Relaxed structures: GeO2

In strained GeO2, one O atom in 16 was replaced by N or F. All runs used one cell of 24 atoms, in which the atoms and the lattice normal to the strained plane relaxed.

N substituting for O in GeO2 (Pnnm), under -1% of biaxial strain in the (100) plane, 1 in 16, spin-polarized, relaxed in PBEsol (GPAW):
24
Lattice="4.3853 0 -4.5264 4.387 0 4.5281 4.3862 -5.7137 0.0008" pbc="T T T"
O 5.266 -1.425 -3.684
O 7.466 -2.859 -3.108
O 3.084 0 -3.103
Ge 6.578 -4.286 -2.262
Ge 6.58 -1.439 -2.269
O 5.692 -2.875 -1.418
N 5.689 0 -1.396
O 7.882 -4.275 -0.845
O 3.496 -1.439 -0.845
O 7.885 -1.424 -0.841
Ge 4.39 -2.856 -0.004
Ge 8.776 -2.857 -0.003
Ge 4.375 0 0.016
O 5.267 -4.288 0.843
O 9.659 -4.275 0.854
O 5.273 -1.438 0.853
O 7.467 -2.855 1.419
O 3.091 0 1.401
Ge 6.581 -4.275 2.258
Ge 6.579 -1.428 2.266
O 5.693 -2.839 3.109
O 5.697 0 3.108
O 7.886 -4.29 3.686
Ge 4.392 0 4.521

F substituting for O in GeO2 (Pnnm), under -1% of biaxial strain in the (100) plane, 1 in 16, relaxed in PBEsol (GPAW):
24
Lattice="4.4242 0 -4.649 4.3481 0 4.5754 4.3862 -5.7137 -0.0368" pbc="T T T"
O 5.334 -1.423 -3.804
O 7.533 -2.903 -3.236
O 3.137 0 -3.176
Ge 6.603 -4.311 -2.366
Ge 6.647 -1.52 -2.406
O 5.693 -2.871 -1.519
F 5.653 0 -1.488
O 7.881 -4.298 -0.907
O 3.495 -1.415 -0.87
O 7.859 -1.422 -0.921
Ge 4.407 -2.859 -0.059
Ge 8.794 -2.854 -0.096
Ge 4.262 0 0.093
O 5.296 -4.291 0.808
O 9.662 -4.301 0.76
O 5.276 -1.413 0.797
O 7.495 -2.81 1.377
O 3.036 0 1.498
Ge 6.609 -4.194 2.206
Ge 6.565 -1.402 2.246
O 5.655 -2.843 3.094
O 5.646 0 3.101
O 7.821 -4.291 3.691
Ge 4.348 0 4.572
